Crystal record: Sc2Co4BCSi2 (Amm2)

This crystal was built from ScCo2BSi (I4mm) by replacing 50% of the B by C in an ordered pattern.

The geometry is from r2SCAN (500 eV cutoff) under symmetry constraints. Values from the hybrid HSE06 and PBEsol follow a separate relaxation.

Computing times, on virtual CPUs of a shared AMD EPYC server
Method | k-points | One run
r2SCAN | 6×7×7 | 93 s on 1 CPU
PBEsol | 6×7×7 | 56 s on 1 CPU
r2SCAN+rVV10 | 6×7×7 | 67 s on 1 CPU
HSE06 | 6×7×7 | 1.9 min on 6 CPUs
HISS | 6×7×7 | 2.1 min on 6 CPUs
One run is the wall time to compute the 10-atom cell from scratch, at fixed geometry with those k-points, plus any analysis of its bands, orbitals and charges, which differs between methods.

The properties listed below are for a state with no moment on Co. The formation energy's elemental references include diamond-cubic C. HSE06 tends to make a metal's bands too wide and its moments too large, so a GGA is often nearer to measurement. The density of states is a broadened average over interpolated bands, and can be 20% or more from the value at the Fermi level itself.

The crystal is orthorhombic (Amm2). Its primitive cell in POSCAR format:
Sc2Co4BCSi2
1.0
-3.5821 3.5821 0
-3.5802 -3.5802 0
1.7901 1.7901 4.412
C B Si Sc Co
1 1 2 2 4
Direct
0.5 0.115 0.23
0 0.6209 0.2418
0 0.3781 0.7563
0.5 0.8813 0.7626
0 0 0
0.5 0.5031 0.0062
0.7449 0.4768 0.4611
0.2551 0.9843 0.4611
0.7449 0.9843 0.4611
0.2551 0.4768 0.4611

Formation energy (eV/atom): r2SCAN gives −0.533, HSE06 gives −0.392, PBEsol gives −0.654
Volume per atom (Å³): r2SCAN gives 11.32, HSE06 gives 11.18, PBEsol gives 11.17
Bulk modulus (GPa): HSE06 gives 209, PBEsol gives 205
Density of states within 0.4 eV of E_F (states/eV per atom): r2SCAN gives 0.42, HSE06 gives 0.24, PBEsol gives 0.49
Shear modulus (GPa): HSE06 gives 139, PBEsol gives 124

It has no band gap in r2SCAN, and the states at the Fermi level are mainly Co d and Sc d. It has none in HSE06 or HISS either. The machine-learned potential MACE-MPA-0 disagrees on the shear modulus, giving 77 GPa.

At 0 K, r2SCAN finds no imaginary vibration at the zone centre. Its r2SCAN energy of mixing from ScCo2BSi and ScCo2CSi in the I4mm structure is −6 meV/atom.